AlB5N4P2 (Cm)

The starting structure is that of BN (P6_3/mmc), with 1/6 of the B replaced by Al and 1/3 of the N replaced by P in one ordered arrangement.

VASP relaxed the cell in PBE+D3(BJ), with PBE PAW potentials (B, N, Al, P), a 520 eV cutoff, Gaussian smearing of 0.1 eV.

Computing times, on virtual CPUs of a shared server
Method | k-points | One run
PBE+D3(BJ) (VASP) | 11×11×11 | 2.4 min on 8 CPUs
One run is the wall time to compute the 12-atom cell from scratch, at fixed geometry with those k-points, plus any analysis of its bands, orbitals and charges, which differs between methods.

A machine-learned potential finds that this structure, once disturbed, distorts and gains at least 52 meV per atom. The formation energy's elemental references include orthorhombic P.

The crystal is monoclinic (Cm). Its primitive cell in fractional coordinates:
a, b, c = 2.795, 7.37, 7.609 Å; α, β, γ = 74.29°, 100.58°, 100.93°
B 0.7472 0.2474 0.247
B 0.0589 0.8941 0.2237
B 0.2381 0.7403 0.7359
B 0.4576 0.6022 0.313
B 0.5914 0.4362 0.7467
N 0.3349 0.9389 0.7308
N 0.6891 0.6394 0.7389
N 0.9925 0.692 0.2931
N 0.0439 0.3395 0.7484
Al 0.9141 0.0856 0.7426
P 0.5917 0.0467 0.1366
P 0.3406 0.3377 0.3434

Al has 3 N at 1.77 to 1.85 Å.

Property | PBE+D3(BJ)
Band gap (eV) | 0.64
Formation energy (eV/atom) | −0.442
Volume per atom (Å³) | 12.23

In PBE+D3(BJ) the gap is indirect; the valence edge is mainly B p and P p. The tight-binding model GFN1-xTB disagrees on the band gap, giving 0.06 eV.